Computed properties of Mn2Fe3GaS8 (R-3m)

Mn2Fe3GaS8 was built from Mn2Cr3GaS8 (R-3m) by replacing Cr by Fe.

How was it computed?
PBEsol: plane-wave DFT, gave the structure
MACE-MPA-0: machine-learned potential, relaxed for itself
HSE06: hybrid DFT, relaxed for itself

Computing times, on virtual CPUs of a shared AMD EPYC server
Method | k-points | One run
PBEsol | 6×6×6 | 2.1 min on 1 CPU
r2SCAN | 6×6×6 | 2 min on 1 CPU
HSE06 | 6×6×6 | 72 s on 16 CPUs
HISS | 6×6×6 | 75 s on 16 CPUs
MACE-MPA-0 | n/a | under 1 s on 1 CPU
PBEsol+DMFT (w2dynamics) | 6×6×6 | not given
One run is the wall time to compute the 14-atom cell from scratch, at fixed geometry with those k-points, plus any analysis of its bands, orbitals and charges, which differs between methods. DMFT's k-points and times are for primitive cells, which can have fewer atoms, and one run covers its bands and all the iterations of its loop.

The formation energy's elemental references include antiferromagnetic fcc Mn and the S8 molecule. The density of states is a broadened average over interpolated bands, and can be 20% or more from the value at the Fermi level itself. Bulk Mn2Fe3GaS8 was computed with parallel spins. At its relaxed geometry under PBEsol, one antiparallel start ends within 15 meV per magnetic atom, so the true order is left open.

What does the calculation predict?
Formation energy (eV/atom): PBEsol gives −0.521, MACE-MPA-0 gives −0.429
Spin moment per atom (μB): PBEsol gives 0.47, HSE06 gives 0.93
Volume per atom (Å³): PBEsol gives 15.75, MACE-MPA-0 gives 16.88
Bulk modulus (GPa): PBEsol gives 85, MACE-MPA-0 gives 57
Density of states within 0.4 eV of E_F (states/eV per atom): PBEsol gives 0.80

It has no band gap in PBEsol. Dynamical mean-field theory (PBEsol+DMFT in w2dynamics; U = 6.6 eV and J = 0.82 eV on Fe d; U = 6 eV and J = 0.76 eV on Mn d; a static U of 3 eV on S p) describes the paramagnet at 600 K. Such results depend on U and J, and some true Mott insulators stay metals. The paramagnet is a metal whose carriers scatter off the localised d electrons of Mn, so no mass enhancement is given. It has unscreened d moments of up to 4.0 μB.

What is known of its stability?
At 0 K, PBEsol finds no imaginary vibration at the zone centre.

Where are the atoms?
The crystal is trigonal (R-3m). Its primitive cell in extended XYZ format, in Å:
14
Lattice="3.3555 1.9373 5.6538 -3.3555 1.9373 5.6538 0 -3.8746 5.6538" pbc="T T T"
S 0 0 3.996
S 0 0 12.965
S -1.784 1.03 7.255
S 1.784 -1.03 9.707
S 0 -2.06 7.255
S 0 2.06 9.707
S 1.784 1.03 7.255
S -1.784 -1.03 9.707
Fe 0 -1.937 2.827
Fe 1.678 0.969 2.827
Fe -1.678 0.969 2.827
Mn 0 0 6.3
Mn 0 0 10.662
Ga 0 0 0